Relaxed structures: Sc2AlInN4

In Sc2AlInN4, one Al atom in 4 was replaced by Ti or Sn. All runs used one cell of 32 atoms, in which the atoms and the lattice relaxed.

Ti substituting for Al in Sc2AlInN4 (P2/m), 1 in 4, spin-polarized, relaxed in PBEsol (VASP):
{"group": "C2/m", "cell": {"a": 10.946, "b": 6.31, "c": 10.746, "beta": 109.66}, "sites": [["Al", "2b", 0, 0.5, 0], ["Al", "2c", 0, 0, 0.5], ["Al", "2d", 0, 0.5, 0.5], ["In", "4e", 0.25, 0.25, 0], ["In", "4f", 0.25, 0.25, 0.5], ["N", "4i", 0.1162, 0.5, 0.3756], ["N", "4i", 0.1164, 0, 0.8737], ["N", "4i", 0.1165, 0, 0.3755], ["N", "4i", 0.1172, 0.5, 0.8784], ["N", "8j", 0.117, 0.2504, 0.6207], ["N", "8j", 0.1172, 0.2503, 0.1228], ["Sc", "4i", 0.2486, 0, 0.2509], ["Sc", "4i", 0.2494, 0.5, 0.2515], ["Sc", "8j", 0.0006, 0.2505, 0.7487], ["Ti", "2a", 0, 0, 0]]}

Sn substituting for Al in Sc2AlInN4 (P2/m), 1 in 4, relaxed in PBEsol (VASP):
{"group": "C2/m", "cell": {"a": 11.006, "b": 6.338, "c": 10.815, "beta": 109.64}, "sites": [["Al", "2b", 0, 0.5, 0], ["Al", "2c", 0, 0, 0.5], ["Al", "2d", 0, 0.5, 0.5], ["In", "4e", 0.25, 0.25, 0], ["In", "4f", 0.25, 0.25, 0.5], ["N", "4i", 0.1166, 0.5, 0.3772], ["N", "4i", 0.1168, 0, 0.376], ["N", "4i", 0.1174, 0.5, 0.8755], ["N", "4i", 0.1204, 0, 0.8713], ["N", "8j", 0.1162, 0.2504, 0.6195], ["N", "8j", 0.1186, 0.2581, 0.1231], ["Sc", "4i", 0.2457, 0.5, 0.7448], ["Sc", "4i", 0.2483, 0, 0.7463], ["Sc", "8j", 0.0009, 0.2525, 0.2545], ["Sn", "2a", 0, 0, 0]]}
